Tetragonal NiCuAl4 from first principles

NiCuAl4 was derived from RuCuAl4 (P4/mmm; itself made from Al2Cu by substitution) by replacing Ru by Ni.

Method
The geometry is from PBEsol (VASP, 500 eV cutoff) under symmetry constraints. Values from the machine-learned potential SevenNet-l3i5 follow a separate relaxation.

Computing times, on virtual CPUs of a shared server
Method | k-points | One run
PBEsol (VASP) | 8×8×7 | 82 s on 1 CPU
SevenNet-l3i5 | n/a | under 1 s on 1 CPU
One run is the wall time to compute the 6-atom cell from scratch, at fixed geometry with those k-points, plus any analysis of its bands, orbitals and charges, which differs between methods.

A machine-learned potential finds that this structure, once disturbed, distorts and gains at least 70 meV per atom. The density of states is a broadened average over interpolated bands, and can be 20% or more from the value at the Fermi level itself. The properties listed below are for a state with no moment on Ni. A review of the runs doubts the density of states, as the k-mesh, or the interpolation on it, may be too coarse.

Properties
Property | Method and value
Formation energy (eV/atom) | PBEsol gives −0.228, SevenNet-l3i5 gives −0.255
Volume per atom (Å³) | PBEsol gives 15.35, SevenNet-l3i5 gives 15.86
Bulk modulus (GPa) | SevenNet-l3i5 gives 110
Density of states at E_F (states/eV per atom) | PBEsol gives 0.34

It has no band gap in PBEsol, and the states at the Fermi level are mainly Ni d and Al p.

Stability
At 0 K, SevenNet-l3i5 finds it unstable, with imaginary vibration in a supercell of 48 atoms (down to 71i cm⁻¹).

Structure
The crystal is tetragonal (P4/mmm). Its primitive cell in extended XYZ format, in Å:
6
Lattice="4.093 0 0 0 0 -4.093 0 5.4966 0" pbc="T T T"
Al 2.047 1.339 0
Al 0 1.339 -2.047
Al 2.047 4.158 0
Al 0 4.158 -2.047
Cu 0 2.748 0
Ni 0 0 0